Monoclinic Y2Sc2SeS3 from first principles

Y2Sc2SeS3 was modelled from YScSe2 (R3m) by replacing 75% of the Se by S in an ordered pattern.

How was it computed?
The geometry is from r2SCAN (our DFT code, 500 eV cutoff) under symmetry constraints. Values from the hybrid HSE06 (our DFT code) and PBEsol (our DFT code) follow a separate relaxation.

Computing times, on virtual CPUs of a shared AMD EPYC server
Method | k-points | One run
r2SCAN (our DFT code) | 9×6×5 | 1.7 min on 1 CPU
PBEsol (our DFT code) | 9×6×5 | 66 s on 1 CPU
SCAN (VASP) | 9×6×5 | not given
HSE06 (our DFT code) | 7×5×4 | 2.1 min on 2 CPUs
One run is the wall time to compute the 8-atom cell from scratch, at fixed geometry with those k-points, plus any analysis of its bands, orbitals and charges, which differs between methods.

The formation energy's elemental references include the S8 molecule. HSE06 tends to make a metal's bands too wide and its moments too large, so a GGA is often nearer to measurement. The density of states is a broadened average over interpolated bands, and can be 20% or more from the value at the Fermi level itself.

Where are the atoms?
The crystal is monoclinic (Pm). Its primitive cell in extended XYZ format, in Å:
8
Lattice="3.7583 0 0 0 -6.5333 0.0037 0 2.1815 -6.6299" pbc="T T T"
Sc 0 -0.091 -3.465
Sc 1.879 -3.183 -3.5
Se 1.879 1.093 -4.891
S 0 -2.177 -4.926
S 0 -4.339 -1.888
S 1.879 -1.101 -1.843
Y 0 -6.479 -0.035
Y 1.879 -3.312 -0.01

What is known of its stability?
At 0 K, r2SCAN finds no imaginary vibration at the zone centre. Its r2SCAN energy of mixing from YScSe2 and YScS2 in the R3m structure is +30 meV/atom.

What does the calculation predict?
Formation energy (eV/atom): r2SCAN gives −2.104, HSE06 gives −2.024, PBEsol gives −1.963
Volume per atom (Å³): r2SCAN gives 20.34, HSE06 gives 20.10, PBEsol gives 19.59
Bulk modulus (GPa): PBEsol gives 98
Density of states within 0.4 eV of E_F (states/eV per atom): r2SCAN gives 0.40, HSE06 gives 0.26, PBEsol gives 0.42
Shear modulus (GPa): PBEsol gives 58
Debye temperature from elasticity (K): PBEsol gives 432

It has no band gap in r2SCAN, and the states at the Fermi level are mainly Sc d and Y d. It has none in HSE06 either.